Sr2Cu3AgTe4 (C222)

This crystal was derived from SrAg2Te2 (I4/mmm) by replacing 75% of the Ag by Cu in an ordered pattern.

We optimised the atoms and lattice with plane-wave HSE06 in our DFT code, keeping the symmetry. For comparison we relaxed it with r2SCAN (our DFT code).

Computing times, on virtual CPUs of a shared AMD EPYC server
Method | k-points | One run
HSE06 (our DFT code) | 5×4×5 | 93 s on 6 CPUs
r2SCAN (our DFT code) | 5×4×5 | 1.7 min on 1 CPU
revTPSS (VASP) | 5×4×5 | not given
r2SCAN0 (VASP) | 3×3×3 | not given
One run is the wall time to compute the 10-atom cell from scratch, at fixed geometry with those k-points, plus any analysis of its bands, orbitals and charges, which differs between methods.

A machine-learned potential finds that this structure, once disturbed, distorts and gains at least 31 meV per atom. Spin-orbit coupling is left out of the properties listed below, though the crystal holds Te.

The crystal is orthorhombic (C222). Its primitive cell in JSON:
{"lattice_angstrom": [[4.225, 4.225, 0.0], [4.2071, -4.2071, 0.0], [-2.1125, -2.1125, -7.2039]], "species": ["Sr", "Sr", "Cu", "Cu", "Cu", "Ag", "Te", "Te", "Te", "Te"], "fractional": [[0.0, 0.0039, 0.0], [0.5, 0.4961, 0.0], [0.0, 0.75, 0.5], [0.5, 0.25, 0.5], [0.5, 0.75, 0.5], [0.0, 0.25, 0.5], [0.1394, 0.5104, 0.2576], [0.6183, 0.9896, 0.2576], [0.3817, 0.9896, 0.7424], [0.8606, 0.5104, 0.7424]]}

Method | Band gap (eV) | Formation energy (eV/atom) | Volume per atom (Å³) | Harmonic-mean electron mass (m_e)
HSE06 | 1.24 | −0.806 | 25.61 | n/a
r2SCAN | 0.79 | −0.729 | 25.36 | 0.265

In HSE06 the gap is nearly direct in this ordered cell. r2SCAN0 typically makes a semiconductor's gap 0.7 eV too wide. The hybrid r2SCAN0 in the program VASP disagrees on the band gap, giving 2.13 eV. WC in the program GPAW disagrees on the band gap, giving 0.41 eV.

At 0 K, HSE06 finds no imaginary vibration at the zone centre, though PBEsol in our DFT code finds it unstable, with imaginary vibration at the zone centre (down to 31i cm⁻¹).